Relaxed structures: In2Ga2PSb3

Biaxial strain was applied to In2Ga2PSb3 in the (0001) plane. Positive strain is tensile. Indices refer to the conventional cell of the ordered crystal (P3m1). The atoms and the rest of the lattice relaxed, so that the only stress is the imposed one.

In2Ga2PSb3 (P3m1), relaxed in optPBE-vdW (VASP):
{"group": "P3m1", "cell": {"a": 4.434, "c": 14.699}, "sites": [["Ga", "1b", "1/3", "2/3", 0.4885], ["Ga", "1c", "2/3", "1/3", 0.2429], ["In", "1b", "1/3", "2/3", 0.0227], ["In", "1c", "2/3", "1/3", 0.7505], ["P", "1b", "1/3", "2/3", 0.1995], ["Sb", "1b", "1/3", "2/3", 0.6727], ["Sb", "1c", "2/3", "1/3", 0.4286], ["Sb", "1c", "2/3", "1/3", 0.9444]]}

In2Ga2PSb3 (P3m1), relaxed in HSE06 (VASP):
{"group": "P3m1", "cell": {"a": 4.36, "c": 14.442}, "sites": [["Ga", "1b", "1/3", "2/3", 0.4892], ["Ga", "1c", "2/3", "1/3", 0.243], ["In", "1b", "1/3", "2/3", 0.022], ["In", "1c", "2/3", "1/3", 0.7503], ["P", "1b", "1/3", "2/3", 0.1991], ["Sb", "1b", "1/3", "2/3", 0.6732], ["Sb", "1c", "2/3", "1/3", 0.4287], ["Sb", "1c", "2/3", "1/3", 0.9442]]}

In2Ga2PSb3 (P3m1), -0.8% biaxial strain in the (0001) plane, relaxed in r2SCAN (VASP):
{"group": "P3m1", "cell": {"a": 4.326, "c": 14.516}, "sites": [["Ga", "1b", "1/3", "2/3", 0.4892], ["Ga", "1c", "2/3", "1/3", 0.2434], ["In", "1b", "1/3", "2/3", 0.0231], ["In", "1c", "2/3", "1/3", 0.7509], ["P", "1b", "1/3", "2/3", 0.1994], ["Sb", "1b", "1/3", "2/3", 0.672], ["Sb", "1c", "2/3", "1/3", 0.428], ["Sb", "1c", "2/3", "1/3", 0.9438]]}

In2Ga2PSb3 (P3m1), -0.8% biaxial strain in the (0001) plane, relaxed in PBEsol (VASP):
{"group": "P3m1", "cell": {"a": 4.305, "c": 14.448}, "sites": [["Ga", "1b", "1/3", "2/3", 0.4886], ["Ga", "1c", "2/3", "1/3", 0.2422], ["In", "1b", "1/3", "2/3", 0.0242], ["In", "1c", "2/3", "1/3", 0.7513], ["P", "1b", "1/3", "2/3", 0.2003], ["Sb", "1b", "1/3", "2/3", 0.6718], ["Sb", "1c", "2/3", "1/3", 0.4274], ["Sb", "1c", "2/3", "1/3", 0.944]]}

In2Ga2PSb3 (P3m1), -0.8% biaxial strain in the (0001) plane, relaxed in optPBE-vdW (VASP):
{"group": "P3m1", "cell": {"a": 4.399, "c": 14.754}, "sites": [["Ga", "1b", "1/3", "2/3", 0.4887], ["Ga", "1c", "2/3", "1/3", 0.243], ["In", "1b", "1/3", "2/3", 0.0235], ["In", "1c", "2/3", "1/3", 0.7511], ["P", "1b", "1/3", "2/3", 0.1995], ["Sb", "1b", "1/3", "2/3", 0.6721], ["Sb", "1c", "2/3", "1/3", 0.428], ["Sb", "1c", "2/3", "1/3", 0.944]]}

In2Ga2PSb3 (P3m1), -1.6% biaxial strain in the (0001) plane, relaxed in r2SCAN (VASP):
{"group": "P3m1", "cell": {"a": 4.291, "c": 14.571}, "sites": [["Ga", "1b", "1/3", "2/3", 0.4895], ["Ga", "1c", "2/3", "1/3", 0.2437], ["In", "1b", "1/3", "2/3", 0.0239], ["In", "1c", "2/3", "1/3", 0.7514], ["P", "1b", "1/3", "2/3", 0.1993], ["Sb", "1b", "1/3", "2/3", 0.6713], ["Sb", "1c", "2/3", "1/3", 0.4274], ["Sb", "1c", "2/3", "1/3", 0.9433]]}

In2Ga2PSb3 (P3m1), -1.6% biaxial strain in the (0001) plane, relaxed in PBEsol (VASP):
{"group": "P3m1", "cell": {"a": 4.27, "c": 14.509}, "sites": [["Ga", "1b", "1/3", "2/3", 0.4889], ["Ga", "1c", "2/3", "1/3", 0.2424], ["In", "1b", "1/3", "2/3", 0.025], ["In", "1c", "2/3", "1/3", 0.752], ["P", "1b", "1/3", "2/3", 0.2002], ["Sb", "1b", "1/3", "2/3", 0.671], ["Sb", "1c", "2/3", "1/3", 0.4267], ["Sb", "1c", "2/3", "1/3", 0.9435]]}

In2Ga2PSb3 (P3m1), -1.6% biaxial strain in the (0001) plane, relaxed in optPBE-vdW (VASP):
{"group": "P3m1", "cell": {"a": 4.363, "c": 14.813}, "sites": [["Ga", "1b", "1/3", "2/3", 0.4891], ["Ga", "1c", "2/3", "1/3", 0.2428], ["In", "1b", "1/3", "2/3", 0.0244], ["In", "1c", "2/3", "1/3", 0.7517], ["P", "1b", "1/3", "2/3", 0.1994], ["Sb", "1b", "1/3", "2/3", 0.6715], ["Sb", "1c", "2/3", "1/3", 0.4272], ["Sb", "1c", "2/3", "1/3", 0.9437]]}

In2Ga2PSb3 (P3m1), -2.4% biaxial strain in the (0001) plane, relaxed in r2SCAN (VASP):
{"group": "P3m1", "cell": {"a": 4.256, "c": 14.624}, "sites": [["Ga", "1b", "1/3", "2/3", 0.4897], ["Ga", "1c", "2/3", "1/3", 0.2439], ["In", "1b", "1/3", "2/3", 0.0247], ["In", "1c", "2/3", "1/3", 0.752], ["P", "1b", "1/3", "2/3", 0.1993], ["Sb", "1b", "1/3", "2/3", 0.6705], ["Sb", "1c", "2/3", "1/3", 0.4269], ["Sb", "1c", "2/3", "1/3", 0.9429]]}

In2Ga2PSb3 (P3m1), -2.4% biaxial strain in the (0001) plane, relaxed in PBEsol (VASP):
{"group": "P3m1", "cell": {"a": 4.236, "c": 14.572}, "sites": [["Ga", "1b", "1/3", "2/3", 0.4892], ["Ga", "1c", "2/3", "1/3", 0.243], ["In", "1b", "1/3", "2/3", 0.0258], ["In", "1c", "2/3", "1/3", 0.7525], ["P", "1b", "1/3", "2/3", 0.2001], ["Sb", "1b", "1/3", "2/3", 0.6701], ["Sb", "1c", "2/3", "1/3", 0.4262], ["Sb", "1c", "2/3", "1/3", 0.9429]]}

In2Ga2PSb3 (P3m1), -2.4% biaxial strain in the (0001) plane, relaxed in optPBE-vdW (VASP):
{"group": "P3m1", "cell": {"a": 4.328, "c": 14.869}, "sites": [["Ga", "1b", "1/3", "2/3", 0.4894], ["Ga", "1c", "2/3", "1/3", 0.243], ["In", "1b", "1/3", "2/3", 0.0251], ["In", "1c", "2/3", "1/3", 0.7523], ["P", "1b", "1/3", "2/3", 0.1993], ["Sb", "1b", "1/3", "2/3", 0.6709], ["Sb", "1c", "2/3", "1/3", 0.4266], ["Sb", "1c", "2/3", "1/3", 0.9432]]}

In2Ga2PSb3 (P3m1), -2.4% biaxial strain in the (0001) plane, relaxed in HSE06 (VASP):
{"group": "P3m1", "cell": {"a": 4.255, "c": 14.608}, "sites": [["Ga", "1b", "1/3", "2/3", 0.4899], ["Ga", "1c", "2/3", "1/3", 0.2437], ["In", "1b", "1/3", "2/3", 0.0243], ["In", "1c", "2/3", "1/3", 0.752], ["P", "1b", "1/3", "2/3", 0.1989], ["Sb", "1b", "1/3", "2/3", 0.6711], ["Sb", "1c", "2/3", "1/3", 0.427], ["Sb", "1c", "2/3", "1/3", 0.9429]]}

In2Ga2PSb3 (P3m1), -2.4% biaxial strain in the (0001) plane, other dimensions held, relaxed in r2SCAN (VASP):
{"group": "P3m1", "cell": {"a": 4.256, "c": 14.465}, "sites": [["Ga", "1b", "1/3", "2/3", 0.4893], ["Ga", "1c", "2/3", "1/3", 0.2435], ["In", "1b", "1/3", "2/3", 0.0244], ["In", "1c", "2/3", "1/3", 0.7516], ["P", "1b", "1/3", "2/3", 0.1999], ["Sb", "1b", "1/3", "2/3", 0.6708], ["Sb", "1c", "2/3", "1/3", 0.4271], ["Sb", "1c", "2/3", "1/3", 0.9432]]}

In2Ga2PSb3 (P3m1), -2.4% biaxial strain in the (0001) plane, other dimensions held, relaxed in PBEsol (VASP):
{"group": "P3m1", "cell": {"a": 4.236, "c": 14.389}, "sites": [["Ga", "1b", "1/3", "2/3", 0.4886], ["Ga", "1c", "2/3", "1/3", 0.2424], ["In", "1b", "1/3", "2/3", 0.0256], ["In", "1c", "2/3", "1/3", 0.7521], ["P", "1b", "1/3", "2/3", 0.2009], ["Sb", "1b", "1/3", "2/3", 0.6704], ["Sb", "1c", "2/3", "1/3", 0.4264], ["Sb", "1c", "2/3", "1/3", 0.9434]]}

In2Ga2PSb3 (P3m1), -2.4% biaxial strain in the (0001) plane, other dimensions held, relaxed in optPBE-vdW (VASP):
{"group": "P3m1", "cell": {"a": 4.328, "c": 14.697}, "sites": [["Ga", "1b", "1/3", "2/3", 0.4889], ["Ga", "1c", "2/3", "1/3", 0.2426], ["In", "1b", "1/3", "2/3", 0.0249], ["In", "1c", "2/3", "1/3", 0.7519], ["P", "1b", "1/3", "2/3", 0.2001], ["Sb", "1b", "1/3", "2/3", 0.6711], ["Sb", "1c", "2/3", "1/3", 0.4268], ["Sb", "1c", "2/3", "1/3", 0.9436]]}

In2Ga2PSb3 (P3m1), -2.4% biaxial strain in the (0001) plane, other dimensions held, relaxed in HSE06 (VASP):
{"group": "P3m1", "cell": {"a": 4.255, "c": 14.441}, "sites": [["Ga", "1b", "1/3", "2/3", 0.4894], ["Ga", "1c", "2/3", "1/3", 0.2433], ["In", "1b", "1/3", "2/3", 0.024], ["In", "1c", "2/3", "1/3", 0.7516], ["P", "1b", "1/3", "2/3", 0.1995], ["Sb", "1b", "1/3", "2/3", 0.6713], ["Sb", "1c", "2/3", "1/3", 0.4273], ["Sb", "1c", "2/3", "1/3", 0.9432]]}
